Relaxed structures: Ta2WSe4Te2

In Ta2WSe4Te2, one Te atom in 8 (site 1 of 2) was replaced by P or S. All runs used one cell of 36 atoms, in which the atoms and the lattice relaxed.

P substituting for Te (site 1 of 2) in Ta2WSe4Te2 (P3m1), 1 in 8, relaxed in r2SCAN+rVV10:
{"group": "P3m1", "cell": {"a": 6.939, "c": 20.564}, "sites": [["P", "1a", 0, 0, 0.5683], ["Se", "1a", 0, 0, 0.0794], ["Se", "1a", 0, 0, 0.9249], ["Se", "1b", "1/3", "2/3", 0.24], ["Se", "1b", "1/3", "2/3", 0.3946], ["Se", "3d", 0.0029, 0.5015, 0.9203], ["Se", "3d", 0.0037, 0.5019, 0.0832], ["Se", "3d", 0.3293, 0.1646, 0.3984], ["Se", "3d", 0.3306, 0.1653, 0.2357], ["Ta", "1a", 0, 0, 0.3163], ["Ta", "1b", "1/3", "2/3", 0.0018], ["Ta", "3d", 0.3487, 0.1744, 0.002], ["Ta", "3d", 0.5075, 0.015, 0.3171], ["Te", "1a", 0, 0, 0.7371], ["Te", "3d", 0.5005, 0.001, 0.728], ["Te", "3d", 0.5014, 0.0029, 0.5528], ["W", "1b", "1/3", "2/3", 0.6405], ["W", "3d", 0.3102, 0.1551, 0.6402]]}

P substituting for Te (site 1 of 2) in Ta2WSe4Te2 (P3m1), 1 in 8, relaxed in rVV10:
{"group": "P3m1", "cell": {"a": 7.036, "c": 20.564}, "sites": [["P", "1a", 0, 0, 0.5683], ["Se", "1a", 0, 0, 0.0799], ["Se", "1a", 0, 0, 0.9221], ["Se", "1b", "1/3", "2/3", 0.2382], ["Se", "1b", "1/3", "2/3", 0.396], ["Se", "3d", 0.0023, 0.5012, 0.9176], ["Se", "3d", 0.0033, 0.5017, 0.0834], ["Se", "3d", 0.3293, 0.1647, 0.3996], ["Se", "3d", 0.331, 0.1655, 0.234], ["Ta", "1a", 0, 0, 0.316], ["Ta", "1b", "1/3", "2/3", 0.0003], ["Ta", "3d", 0.3471, 0.1736, 0.0008], ["Ta", "3d", 0.507, 0.0139, 0.3168], ["Te", "1a", 0, 0, 0.7406], ["Te", "3d", 0.5006, 0.0013, 0.7311], ["Te", "3d", 0.5015, 0.0029, 0.5526], ["W", "1b", "1/3", "2/3", 0.6421], ["W", "3d", 0.3094, 0.1547, 0.6416]]}

S substituting for Te (site 1 of 2) in Ta2WSe4Te2 (P3m1), 1 in 8, relaxed in r2SCAN+rVV10:
{"group": "P3m1", "cell": {"a": 6.929, "c": 20.672}, "sites": [["S", "1a", 0, 0, 0.5708], ["Se", "1a", 0, 0, 0.0795], ["Se", "1a", 0, 0, 0.9254], ["Se", "1b", "1/3", "2/3", 0.2385], ["Se", "1b", "1/3", "2/3", 0.3928], ["Se", "3d", 0.0027, 0.5014, 0.9211], ["Se", "3d", 0.0035, 0.5017, 0.0833], ["Se", "3d", 0.33, 0.165, 0.3967], ["Se", "3d", 0.3303, 0.1652, 0.2346], ["Ta", "1a", 0, 0, 0.3154], ["Ta", "1b", "1/3", "2/3", 0.0022], ["Ta", "3d", 0.3475, 0.1737, 0.0024], ["Ta", "3d", 0.507, 0.014, 0.3156], ["Te", "1a", 0, 0, 0.7354], ["Te", "3d", 0.5007, 0.0014, 0.5538], ["Te", "3d", 0.501, 0.0021, 0.7289], ["W", "1b", "1/3", "2/3", 0.6416], ["W", "3d", 0.3185, 0.1592, 0.6418]]}

S substituting for Te (site 1 of 2) in Ta2WSe4Te2 (P3m1), 1 in 8, relaxed in rVV10:
{"group": "P3m1", "cell": {"a": 7.022, "c": 20.631}, "sites": [["S", "1a", 0, 0, 0.5709], ["Se", "1a", 0, 0, 0.0799], ["Se", "1a", 0, 0, 0.9219], ["Se", "1b", "1/3", "2/3", 0.237], ["Se", "1b", "1/3", "2/3", 0.395], ["Se", "3d", 0.0022, 0.5011, 0.9179], ["Se", "3d", 0.0029, 0.5015, 0.0832], ["Se", "3d", 0.3302, 0.1651, 0.3986], ["Se", "3d", 0.3309, 0.1654, 0.2333], ["Ta", "1a", 0, 0, 0.3156], ["Ta", "1b", "1/3", "2/3", 0.0005], ["Ta", "3d", 0.3459, 0.1729, 0.0008], ["Ta", "3d", 0.5063, 0.0126, 0.316], ["Te", "1a", 0, 0, 0.7389], ["Te", "3d", 0.5006, 0.0011, 0.5531], ["Te", "3d", 0.501, 0.0021, 0.732], ["W", "1b", "1/3", "2/3", 0.6429], ["W", "3d", 0.3181, 0.1591, 0.6429]]}
